Crystal record: RuMoCN (P-6m2)

The starting structure is that of MoN (P6_3/mmc), with half of the Mo replaced by Ru and half of the N replaced by C in one ordered arrangement.

The geometry is from PBEsol (VASP, 520 eV cutoff) under symmetry constraints. Values from the machine-learned potential MACE-MPA-0 follow a separate relaxation.

Computing times, on virtual CPUs of a shared server
Method | k-points | One run
PBEsol (VASP) | 14×14×3 | 1.7 min on 1 CPU
r2SCAN (VASP) | 14×14×3 | 7.8 min on 1 CPU
MACE-MPA-0 | n/a | under 1 s on 1 CPU
One run is the wall time to compute the 8-atom cell from scratch, at fixed geometry with those k-points, plus any analysis of its bands, orbitals and charges, which differs between methods.

A machine-learned potential finds that this structure, once disturbed, distorts and gains at least 66 meV per atom. The density of states is a broadened average over interpolated bands, and can be 20% or more from the value at the Fermi level itself. The formation energy's elemental references include diamond-cubic C. The k-mesh alone can make changes of about 3% in the density of states, so its trend here is hardly resolved.

The crystal is hexagonal (P-6m2). Its primitive cell in extended XYZ format, in Å:
8
Lattice="2.8667 0 0 -1.4333 2.4826 0 0 0 11.0932" pbc="T T T"
C 0 0 1.334
C 0 0 9.759
N 0 1.655 4.075
N 0 1.655 7.018
Mo 1.433 0.828 2.759
Mo 1.433 0.828 8.335
Ru 1.433 0.828 0
Ru 1.433 0.828 5.547

Property | PBEsol | MACE-MPA-0
Formation energy (eV/atom) | 0.162 | 0.206
Volume per atom (Å³) | 9.87 | 10.00
Bulk modulus (GPa) | n/a | 288
Density of states at E_F (states/eV per atom) | 0.68 | n/a

It has no band gap in PBEsol, and the states at the Fermi level are mainly Ru d and Mo d.

At 0 K, MACE-MPA-0 finds no imaginary vibration in a supercell of 32 atoms. In PBEsol it is unstable against its elements.